Relaxed structures: MnAl6

In MnAl6, one Al atom in 24 (site 2 of 3) was replaced by Ag, Pt or Bi. All runs used one cell of 28 atoms, in which the atoms and the lattice relaxed.

MnAl6 (Cmcm), relaxed in HISS:
{"group": "Cmcm", "cell": {"a": 7.466, "b": 6.384, "c": 8.663}, "sites": [["Al", "8e", 0.1721, 0, 0], ["Al", "8f", 0, 0.3582, 0.1], ["Al", "8g", 0.1835, 0.2841, 0.75], ["Mn", "4c", 0, 0.0443, 0.25]]}

Ag substituting for Al (site 2 of 3) in MnAl6 (Cmcm), 1 in 24, relaxed in r2SCAN:
28
Lattice="0 6.4338 -0.0198 -7.4804 0 0 3.7402 3.1898 8.746" pbc="T T T"
Al -5.019 3.262 0.002
Al -2.461 3.262 0.002
Al -6.197 6.425 -0.015
Al -1.284 6.425 -0.015
Ag -3.74 5.655 0.845
Al 0 2.315 0.878
Al -5.126 1.354 2.193
Al -2.355 1.354 2.193
Mn -3.74 3.389 2.238
Al -6.098 4.583 2.168
Al -1.383 4.583 2.168
Mn 0 6.704 2.164
Al 0 2.293 3.495
Al -3.74 5.487 3.457
Al -1.291 6.395 4.35
Al 1.291 6.395 4.35
Al -5.029 3.206 4.378
Al -2.451 3.206 4.378
Al -3.74 7.322 5.202
Al 0 4.081 5.273
Mn 0 6.142 6.521
Al -1.366 8.25 6.505
Al 1.366 8.25 6.505
Mn -3.74 2.908 6.576
Al -2.368 5.042 6.573
Al 2.368 5.042 6.573
Al -3.74 7.295 7.831
Al 0 4.159 7.866

Ag substituting for Al (site 2 of 3) in MnAl6 (Cmcm), 1 in 24, relaxed in PBEsol:
28
Lattice="0 6.4444 -0.0201 -7.4843 0 0 3.7421 3.1947 8.749" pbc="T T T"
Al -5.019 3.281 0.001
Al -2.465 3.281 0.001
Al -6.199 6.428 -0.014
Al -1.286 6.428 -0.014
Al 0 2.318 0.875
Ag -3.742 5.669 0.852
Al -5.123 1.359 2.188
Al -2.361 1.359 2.188
Mn -3.742 3.403 2.235
Al -6.102 4.598 2.169
Al -1.382 4.598 2.169
Mn 0 6.722 2.163
Al 0 2.301 3.493
Al -3.742 5.497 3.459
Al -5.031 3.207 4.378
Al -2.453 3.207 4.378
Al -1.291 6.407 4.351
Al 1.291 6.407 4.351
Al -3.742 7.329 5.205
Al 0 4.083 5.276
Mn 0 6.143 6.525
Al -1.361 8.26 6.509
Al 1.361 8.26 6.509
Mn -3.742 2.904 6.577
Al -2.372 5.042 6.577
Al 2.372 5.042 6.577
Al -3.742 7.304 7.834
Al 0 4.165 7.877

Ag substituting for Al (site 2 of 3) in MnAl6 (Cmcm), 1 in 24, relaxed in HSE06:
28
Lattice="0 6.4247 -0.0261 -7.4973 0 0 3.7487 3.1767 8.7504" pbc="T T T"
Al -5.02 3.273 0.005
Al -2.477 3.273 0.005
Al -6.22 6.409 -0.024
Al -1.277 6.409 -0.024
Ag -3.749 5.664 0.831
Al 0 2.325 0.888
Al -5.136 1.362 2.176
Al -2.361 1.362 2.176
Al -6.105 4.598 2.163
Al -1.392 4.598 2.163
Mn 0 6.71 2.163
Mn -3.749 3.388 2.251
Al -3.749 5.488 3.432
Al 0 2.309 3.482
Al -1.282 6.39 4.349
Al 1.282 6.39 4.349
Al -5.031 3.184 4.379
Al -2.467 3.184 4.379
Al -3.749 7.282 5.209
Al 0 4.05 5.291
Mn 0 6.108 6.517
Al -1.367 8.219 6.517
Al 1.367 8.219 6.517
Mn -3.749 2.879 6.573
Al -2.368 5.002 6.577
Al 2.368 5.002 6.577
Al -3.749 7.261 7.817
Al 0 4.151 7.876

Ag substituting for Al (site 2 of 3) in MnAl6 (Cmcm), 1 in 24, relaxed in HISS:
28
Lattice="0 6.3909 -0.0255 -7.4729 0 0 3.7364 3.1608 8.7178" pbc="T T T"
Al -5.007 3.266 0.002
Al -2.466 3.266 0.002
Al -6.202 6.361 -0.023
Al -1.271 6.361 -0.023
Ag -3.736 5.635 0.818
Al 0 2.308 0.887
Al -5.132 1.348 2.156
Al -2.341 1.348 2.156
Al -6.084 4.573 2.157
Al -1.389 4.573 2.157
Mn 0 6.671 2.159
Mn -3.736 3.36 2.253
Al -3.736 5.456 3.418
Al 0 2.298 3.467
Al -1.276 6.354 4.332
Al 1.276 6.354 4.332
Al -5.017 3.175 4.372
Al -2.456 3.175 4.372
Al -3.736 7.258 5.176
Al 0 4.026 5.284
Mn 0 6.078 6.486
Al -1.368 8.18 6.497
Al 1.368 8.18 6.497
Mn -3.736 2.872 6.551
Al -2.357 4.975 6.556
Al 2.357 4.975 6.556
Al -3.736 7.219 7.777
Al 0 4.148 7.857

Pt substituting for Al (site 2 of 3) in MnAl6 (Cmcm), 1 in 24, relaxed in r2SCAN:
28
Lattice="0 6.4131 -0.0169 -7.4409 0 0 3.7205 3.1836 8.7482" pbc="T T T"
Al -4.984 3.369 0.003
Al -2.457 3.369 0.003
Al -6.138 6.302 0.015
Al -1.303 6.302 0.015
Al 0 2.27 0.835
Pt -3.72 5.717 0.908
Al -5.087 1.325 2.132
Al -2.354 1.325 2.132
Al -6.054 4.579 2.187
Al -1.387 4.579 2.187
Mn 0 6.681 2.165
Mn -3.72 3.381 2.252
Al -3.72 5.48 3.437
Al 0 2.307 3.458
Al -5.006 3.206 4.376
Al -2.435 3.206 4.376
Al -1.285 6.37 4.352
Al 1.285 6.37 4.352
Al -3.72 7.311 5.181
Al 0 4.034 5.319
Mn 0 6.109 6.525
Al -1.352 8.224 6.485
Al 1.352 8.224 6.485
Mn -3.72 2.899 6.587
Al -2.347 5.014 6.613
Al 2.347 5.014 6.613
Al -3.72 7.249 7.8
Al 0 4.182 7.93

Pt substituting for Al (site 2 of 3) in MnAl6 (Cmcm), 1 in 24, relaxed in PBEsol:
28
Lattice="0 6.4257 -0.0168 -7.4457 0 0 3.7229 3.1899 8.7487" pbc="T T T"
Al -4.985 3.379 0.004
Al -2.46 3.379 0.004
Al -6.142 6.316 0.014
Al -1.304 6.316 0.014
Al 0 2.278 0.838
Pt -3.723 5.724 0.911
Al -5.084 1.331 2.128
Al -2.362 1.331 2.128
Mn -3.723 3.397 2.246
Al -6.059 4.596 2.187
Al -1.387 4.596 2.187
Mn 0 6.702 2.164
Al -3.723 5.49 3.444
Al 0 2.312 3.46
Al -5.008 3.208 4.374
Al -2.438 3.208 4.374
Al -1.285 6.384 4.352
Al 1.285 6.384 4.352
Al -3.723 7.321 5.186
Al 0 4.041 5.316
Mn 0 6.115 6.528
Al -1.348 8.237 6.487
Al 1.348 8.237 6.487
Mn -3.723 2.895 6.587
Al -2.352 5.017 6.611
Al 2.352 5.017 6.611
Al -3.723 7.261 7.805
Al 0 4.19 7.936

Pt substituting for Al (site 2 of 3) in MnAl6 (Cmcm), 1 in 24, relaxed in HSE06:
28
Lattice="0 6.4034 -0.0271 -7.4602 0 0 3.7301 3.1648 8.7485" pbc="T T T"
Al -4.985 3.39 0.006
Al -2.475 3.39 0.006
Al -6.167 6.282 0.004
Al -1.293 6.282 0.004
Al 0 2.292 0.864
Pt -3.73 5.734 0.885
Al -5.099 1.327 2.105
Al -2.361 1.327 2.105
Al -6.056 4.595 2.177
Al -1.404 4.595 2.177
Mn 0 6.685 2.158
Mn -3.73 3.372 2.267
Al -3.73 5.471 3.402
Al 0 2.317 3.45
Al -1.276 6.364 4.345
Al 1.276 6.364 4.345
Al -5.008 3.174 4.374
Al -2.452 3.174 4.374
Al -3.73 7.264 5.183
Al 0 3.999 5.329
Mn 0 6.07 6.511
Al -1.351 8.193 6.493
Al 1.351 8.193 6.493
Mn -3.73 2.86 6.582
Al -2.35 4.966 6.609
Al 2.35 4.966 6.609
Al -3.73 7.203 7.784
Al 0 4.179 7.931

Pt substituting for Al (site 2 of 3) in MnAl6 (Cmcm), 1 in 24, relaxed in HISS:
28
Lattice="0 6.3715 -0.0306 -7.442 0 0 3.721 3.1441 8.7084" pbc="T T T"
Al -4.971 3.384 0.007
Al -2.471 3.384 0.007
Al -6.157 6.237 0.002
Al -1.285 6.237 0.002
Al 0 2.277 0.866
Pt -3.721 5.712 0.861
Al -5.094 1.311 2.087
Al -2.348 1.311 2.087
Mn 0 6.642 2.148
Al -6.035 4.569 2.168
Al -1.407 4.569 2.168
Mn -3.721 3.341 2.264
Al 0 2.303 3.441
Al -3.721 5.439 3.369
Al -1.272 6.328 4.322
Al 1.272 6.328 4.322
Al -4.996 3.164 4.362
Al -2.446 3.164 4.362
Al -3.721 7.235 5.138
Al 0 3.981 5.308
Mn 0 6.035 6.479
Al -1.351 8.155 6.465
Al 1.351 8.155 6.465
Mn -3.721 2.846 6.554
Al -2.342 4.935 6.58
Al 2.342 4.935 6.58
Al -3.721 7.154 7.736
Al 0 4.169 7.894

Bi substituting for Al (site 2 of 3) in MnAl6 (Cmcm), 1 in 24, relaxed in r2SCAN:
28
Lattice="0 6.5182 -0.0524 -7.5113 0 0 3.7556 3.1879 8.8206" pbc="T T T"
Al 0 2.38 0.922
Bi -3.756 5.707 0.904
Mn 0 6.771 2.137
Al -5.195 1.456 2.238
Al -2.317 1.456 2.238
Mn -3.756 3.454 2.236
Al -6.171 4.566 2.27
Al -1.34 4.566 2.27
Al 0 2.257 3.573
Al -3.756 5.347 3.803
Al -1.325 6.557 4.344
Al 1.325 6.557 4.344
Al -5.072 3.101 4.434
Al -2.439 3.101 4.434
Al 0 4.301 5.024
Al -3.756 7.37 5.33
Al -2.38 5.091 6.493
Al 2.38 5.091 6.493
Mn 0 6.227 6.508
Mn -3.756 2.924 6.617
Al -1.38 8.306 6.584
Al 1.38 8.306 6.584
Al 0 4.121 7.604
Al -3.756 7.465 8.016
Al -2.476 3.371 8.769
Al 2.476 3.371 8.769
Al -1.312 6.262 8.756
Al 1.312 6.262 8.756

Bi substituting for Al (site 2 of 3) in MnAl6 (Cmcm), 1 in 24, relaxed in PBEsol:
28
Lattice="0 6.5266 -0.0649 -7.5102 0 0 3.7551 3.1752 8.833" pbc="T T T"
Al 0 2.387 0.928
Bi -3.755 5.676 0.859
Mn 0 6.784 2.127
Al -5.178 1.434 2.246
Al -2.333 1.434 2.246
Mn -3.755 3.448 2.242
Al -6.168 4.584 2.253
Al -1.342 4.584 2.253
Al 0 2.257 3.576
Al -3.755 5.378 3.75
Al -1.32 6.553 4.343
Al 1.32 6.553 4.343
Al -5.067 3.109 4.438
Al -2.444 3.109 4.438
Al 0 4.284 5.051
Al -3.755 7.369 5.322
Al -2.386 5.08 6.501
Al 2.386 5.08 6.501
Mn 0 6.226 6.507
Mn -3.755 2.906 6.633
Al -1.376 8.308 6.589
Al 1.376 8.308 6.589
Al 0 4.128 7.633
Al -3.755 7.452 8.013
Al -2.475 3.358 8.782
Al 2.475 3.358 8.782
Al -1.31 6.251 8.77
Al 1.31 6.251 8.77

Bi substituting for Al (site 2 of 3) in MnAl6 (Cmcm), 1 in 24, relaxed in HSE06:
28
Lattice="0 6.5086 -0.0717 -7.5098 0 0 3.7549 3.1572 8.8292" pbc="T T T"
Al 0 2.381 0.926
Bi -3.755 5.67 0.858
Mn 0 6.786 2.12
Al -5.185 1.447 2.233
Al -2.325 1.447 2.233
Mn -3.755 3.442 2.248
Al -6.167 4.588 2.249
Al -1.343 4.588 2.249
Al 0 2.257 3.566
Al -3.755 5.367 3.727
Al -1.313 6.529 4.338
Al 1.313 6.529 4.338
Al -5.062 3.101 4.437
Al -2.448 3.101 4.437
Al 0 4.261 5.067
Al -3.755 7.339 5.309
Al -2.381 5.038 6.508
Al 2.381 5.038 6.508
Mn 0 6.193 6.499
Mn -3.755 2.871 6.634
Al -1.376 8.266 6.575
Al 1.376 8.266 6.575
Al 0 4.125 7.633
Al -3.755 7.397 7.977
Al -2.478 3.329 8.783
Al 2.478 3.329 8.783
Al -1.307 6.223 8.762
Al 1.307 6.223 8.762

Bi substituting for Al (site 2 of 3) in MnAl6 (Cmcm), 1 in 24, relaxed in HISS:
28
Lattice="0 6.4748 -0.0624 -7.492 0 0 3.746 3.1528 8.7802" pbc="T T T"
Al 0 2.358 0.916
Bi -3.746 5.665 0.867
Mn 0 6.761 2.119
Al -5.182 1.453 2.22
Al -2.31 1.453 2.22
Mn -3.746 3.43 2.236
Al -6.153 4.565 2.244
Al -1.339 4.565 2.244
Al 0 2.249 3.545
Al -3.746 5.344 3.715
Al -1.308 6.493 4.322
Al 1.308 6.493 4.322
Al -5.05 3.099 4.414
Al -2.442 3.099 4.414
Al 0 4.243 5.05
Al -3.746 7.318 5.275
Al -2.371 5.016 6.489
Al 2.371 5.016 6.489
Mn 0 6.163 6.476
Al -1.375 8.228 6.537
Al 1.375 8.228 6.537
Mn -3.746 2.862 6.594
Al 0 4.119 7.598
Al -3.746 7.359 7.924
Al -2.478 3.309 8.739
Al 2.478 3.309 8.739
Al -1.303 6.21 8.716
Al 1.303 6.21 8.716
